Relaxed structures: MoGe2

Films of MoGe2 with (010) faces were cut to different thicknesses. Each has the bulk's composition, and bare surfaces. The in-plane lattice was held at the bulk's, and all atoms relaxed.

The (010) surface of MoGe2 (Pnma), 3.5 Å film, relaxed in PBE (GPAW):
12
Lattice="8.6345 0 0 0 6.3981 0 0 0 14.7373" pbc="T T F"
Ge 0.379 0.731 6.397
Ge 3.938 3.93 6.397
Ge 5.297 0.55 6.684
Mo 2.822 1.602 6.659
Ge 7.655 3.75 6.684
Mo 1.495 4.801 6.659
Mo 7.14 1.597 8.078
Ge 0.98 2.649 8.053
Mo 5.812 4.796 8.078
Ge 3.337 5.848 8.053
Ge 4.696 2.468 8.34
Ge 8.255 5.667 8.34

The (010) surface of MoGe2 (Pnma), 5.2 Å film, relaxed in PBE (GPAW):
18
Lattice="8.6345 0 0 0 6.3981 0 0 0 16.4747" pbc="T T F"
Ge 0.4 0.768 6.251
Ge 3.918 3.967 6.251
Ge 5.3 0.458 6.605
Ge 7.652 3.657 6.605
Mo 2.756 1.596 7.014
Mo 1.561 4.795 7.014
Mo 7.099 1.616 8.237
Ge 0.798 2.624 8.237
Ge 4.791 2.578 8.237
Mo 5.853 4.815 8.237
Ge 3.519 5.823 8.237
Ge 8.161 5.777 8.237
Mo 2.756 1.596 9.461
Mo 1.561 4.795 9.461
Ge 5.3 0.458 9.869
Ge 7.652 3.657 9.869
Ge 0.4 0.768 10.224
Ge 3.918 3.967 10.224

The (010) surface of MoGe2 (Pnma), 6.9 Å film, relaxed in PBE (GPAW):
24
Lattice="8.6345 0 0 0 6.3981 0 0 0 18.212" pbc="T T F"
Ge 0.413 0.84 6.411
Ge 3.904 4.039 6.411
Ge 5.165 0.333 6.585
Ge 7.787 3.532 6.585
Mo 2.843 1.599 6.657
Mo 1.474 4.798 6.657
Mo 7.149 1.59 8.224
Ge 4.698 2.392 8.205
Mo 5.803 4.789 8.224
Ge 8.254 5.591 8.205
Ge 1.128 2.758 8.254
Ge 3.189 5.957 8.254
Ge 5.445 0.441 9.958
Ge 0.381 0.807 10.007
Mo 2.832 1.609 9.988
Ge 7.506 3.64 9.958
Ge 3.936 4.006 10.007
Mo 1.486 4.808 9.988
Mo 7.161 1.601 11.555
Ge 0.848 2.866 11.627
Mo 5.791 4.8 11.555
Ge 3.469 6.065 11.627
Ge 4.73 2.359 11.801
Ge 8.222 5.558 11.801
